Relaxed structures: CaSeO4

In CaSeO4, one O atom in 16 was replaced by H, N or F. All runs used one cell of 24 atoms, in which the atoms and the lattice relaxed.

CaSeO4 (I41/a), relaxed in r2SCAN:
{"group": "I4_1/a", "origin": 2, "cell": {"a": 5.055, "c": 11.631}, "sites": [["Ca", "4a", 0, 0.25, 0.125], ["O", "16f", 0.1319, 0.009, 0.7014], ["Se", "4b", 0, 0.25, 0.625]]}

H substituting for O in CaSeO4 (I41/a), 1 in 16, spin-polarized, relaxed in r2SCAN:
24
Lattice="-2.4432 -2.4526 5.7481 2.6594 2.4781 5.8534 -5.2496 5.0769 -0.0826" pbc="T T T"
O -4.082 4.394 0.817
O -1.263 0.692 0.884
Ca -2.419 0.08 2.98
O -4.474 3.762 3.639
O -0.588 1.336 3.852
O -3.255 1.354 4.807
O -3.307 6.401 4.839
O -1.775 -1.231 4.887
O -1.957 3.783 4.893
Ca -5.053 4.985 5.678
Se -2.59 2.528 5.827
Ca -0.032 5.038 5.763
Se 2.628 2.488 5.867
O -3.978 3.186 6.549
H -0.846 1.834 6.707
O -1.211 -0.534 7.746
O -3.636 0.762 7.801
O -1.299 4.282 7.752
O -3.741 5.683 7.763
Ca -5.054 2.61 8.617
Se -2.503 5.019 8.628
Se -2.409 0.105 8.681
O -3.185 3.834 9.546
O -1.714 1.317 9.557

H substituting for O in CaSeO4 (I41/a), 1 in 16, spin-polarized, relaxed in PBEsol:
24
Lattice="-2.4337 -2.4444 5.7196 2.6558 2.4688 5.8268 -5.2397 5.0626 -0.0855" pbc="T T T"
O -4.066 4.364 0.82
O -1.273 0.698 0.887
Ca -2.412 0.075 2.963
O -4.445 3.757 3.626
O -0.604 1.33 3.844
O -3.256 1.34 4.776
O -3.312 6.371 4.805
O -1.754 -1.221 4.86
O -1.931 3.775 4.854
Ca -5.046 4.979 5.653
Ca -0.031 5.017 5.728
Se -2.58 2.522 5.799
Se 2.624 2.475 5.843
O -3.976 3.196 6.525
H -0.877 1.821 6.69
O -1.191 -0.554 7.706
O -3.607 0.786 7.738
O -1.29 4.247 7.698
O -3.739 5.683 7.719
Se -2.393 0.105 8.639
Ca -5.033 2.604 8.574
Se -2.493 5.005 8.581
O -1.686 1.319 9.522
O -3.185 3.816 9.506

N substituting for O in CaSeO4 (I41/a), 1 in 16, spin-polarized, relaxed in r2SCAN:
24
Lattice="-2.5073 -2.5148 5.8301 2.5557 2.5189 5.8527 -5.1038 5.0744 -0.0192" pbc="T T T"
O -1.238 0.674 0.88
O -3.9 4.415 0.872
Ca -2.524 0.001 2.949
Se -5.069 2.552 2.894
O -0.669 1.306 3.788
O -4.401 3.768 3.788
O -1.844 -1.297 4.94
O -3.253 1.315 4.941
O -3.215 6.38 4.93
O -1.872 3.734 4.964
Se -2.566 2.517 5.848
Ca -5.045 5.044 5.79
Ca -0.023 5.059 5.844
Se 2.543 2.523 5.851
N -1.237 1.848 6.745
O -3.811 3.209 6.696
O -3.681 0.723 7.848
O -1.278 -0.629 7.862
O -1.278 4.416 7.871
O -3.733 5.734 7.86
Ca -5.054 2.569 8.727
Se -2.498 0.021 8.763
O -3.184 3.845 9.627
O -1.836 1.214 9.687

N substituting for O in CaSeO4 (I41/a), 1 in 16, spin-polarized, relaxed in PBEsol:
24
Lattice="-2.4973 -2.5019 5.8072 2.5489 2.5129 5.8341 -5.091 5.0596 -0.0176" pbc="T T T"
O -1.247 0.684 0.881
O -3.886 4.388 0.879
Ca -2.52 0.004 2.934
Se -5.054 2.549 2.884
O -0.679 1.299 3.779
O -4.372 3.77 3.781
O -1.823 -1.282 4.912
O -3.256 1.304 4.92
O -1.851 3.726 4.944
O -3.22 6.354 4.904
Se -2.553 2.505 5.842
Se 2.535 2.516 5.831
Ca -5.033 5.036 5.769
Ca -0.028 5.043 5.824
N -1.226 1.829 6.738
O -3.808 3.22 6.683
O -1.264 -0.632 7.82
O -3.672 0.745 7.806
O -1.265 4.392 7.838
O -3.73 5.736 7.828
Se -2.486 0.032 8.729
Ca -5.034 2.57 8.694
O -3.187 3.833 9.604
O -1.813 1.226 9.661

F substituting for O in CaSeO4 (I41/a), 1 in 16, spin-polarized, relaxed in r2SCAN:
24
Lattice="-2.5075 -2.4702 5.7709 2.6416 2.4618 5.8249 -5.3023 5.0848 -0.0611" pbc="T T T"
O -4.085 4.375 0.813
O -1.152 0.738 0.902
Ca -2.5 -0.015 2.895
O -4.516 3.752 3.695
O -0.7 1.33 3.8
O -3.363 6.386 4.848
O -1.796 -1.27 4.863
O -3.336 1.325 4.854
O -2.042 3.761 4.908
Se -7.793 2.625 5.712
Ca 0.064 0.028 5.754
Se -2.778 2.574 5.812
Ca -0.068 4.941 5.789
O -4.139 3.228 6.53
F -0.767 1.814 6.748
O -1.287 -0.614 7.811
O -3.695 0.79 7.786
O -1.383 4.272 7.765
O -3.802 5.668 7.775
Ca -5.21 2.628 8.63
Se -2.509 0.062 8.684
Se -2.58 5.002 8.65
O -1.829 1.249 9.607
O -3.26 3.8 9.555

F substituting for O in CaSeO4 (I41/a), 1 in 16, spin-polarized, relaxed in PBEsol:
24
Lattice="-2.4958 -2.4623 5.744 2.6371 2.4565 5.8022 -5.2886 5.0744 -0.0632" pbc="T T T"
O -4.068 4.353 0.817
O -1.161 0.75 0.908
Ca -2.495 -0.01 2.886
O -4.488 3.753 3.684
O -0.711 1.322 3.792
O -1.776 -1.256 4.835
O -3.343 1.322 4.818
O -3.366 6.367 4.819
O -2.024 3.761 4.88
Ca 0.073 0.021 5.733
Se -7.77 2.622 5.686
Se -2.758 2.562 5.799
Ca -0.071 4.937 5.753
O -4.13 3.229 6.517
F -0.769 1.803 6.721
O -3.669 0.809 7.732
O -1.373 4.25 7.717
O -3.797 5.675 7.734
O -1.263 -0.63 7.77
Se -2.49 0.06 8.644
Ca -5.183 2.621 8.593
Se -2.569 4.996 8.61
O -3.26 3.789 9.519
O -1.802 1.253 9.573
